Relaxed structures: In3AuSn

A uniaxial stress strained In3AuSn along [010]. Positive strain is tensile. Indices refer to the conventional cell of the ordered crystal (Cm). On the hexagonal axes of the simpler crystal in which In and Sn aren't told apart, [010] is of the type <11-20>. The atoms and the rest of the lattice relaxed, so that the only stress is the imposed one.

In3AuSn (Cm), unstable to distortion according to a learned potential, relaxed in PBE (VASP):
{"group": "Cm", "cell": {"a": 6.64, "b": 3.715, "c": 10.951, "beta": 102.35}, "sites": [["Au", "2a", 0.3998, 0, 0.2005], ["In", "2a", 0.0102, 0, 0.0291], ["In", "2a", 0.1994, 0, 0.5919], ["In", "2a", 0.2892, 0.5, 0.3713], ["Sn", "2a", 0.1014, 0.5, 0.8072]]}

In3AuSn (Cm), -1% uniaxial strain along [010], relaxed in PBE (VASP):
{"group": "Cm", "cell": {"a": 6.687, "b": 3.679, "c": 10.99, "beta": 102.92}, "sites": [["Au", "2a", 0.3997, 0, 0.2006], ["In", "2a", 0.0096, 0, 0.0291], ["In", "2a", 0.1995, 0, 0.5916], ["In", "2a", 0.2896, 0.5, 0.3716], ["Sn", "2a", 0.1017, 0.5, 0.8071]]}

In3AuSn (Cm), -2% uniaxial strain along [010], relaxed in PBE (VASP):
{"group": "Cm", "cell": {"a": 6.742, "b": 3.642, "c": 11.034, "beta": 103.62}, "sites": [["Au", "2a", 0.3994, 0, 0.2008], ["In", "2a", 0.0085, 0, 0.0292], ["In", "2a", 0.1998, 0, 0.5912], ["In", "2a", 0.2903, 0.5, 0.3717], ["Sn", "2a", 0.1019, 0.5, 0.807]]}

In3AuSn (Cm), -3% uniaxial strain along [010], relaxed in PBE (VASP):
{"group": "Cm", "cell": {"a": 6.779, "b": 3.604, "c": 11.084, "beta": 104.12}, "sites": [["Au", "2a", 0.399, 0, 0.2009], ["In", "2a", 0.0076, 0, 0.0292], ["In", "2a", 0.2008, 0, 0.5911], ["In", "2a", 0.2906, 0.5, 0.3719], ["Sn", "2a", 0.102, 0.5, 0.8069]]}

In3AuSn (Cm), -3% uniaxial strain along [010], other dimensions held, relaxed in PBE (VASP):
{"group": "Cm", "cell": {"a": 6.643, "b": 3.604, "c": 10.947, "beta": 102.38}, "sites": [["Au", "2a", 0.3995, 0, 0.2008], ["In", "2a", 0.0111, 0, 0.0277], ["In", "2a", 0.1999, 0, 0.5916], ["In", "2a", 0.2882, 0.5, 0.3734], ["Sn", "2a", 0.1012, 0.5, 0.8064]]}
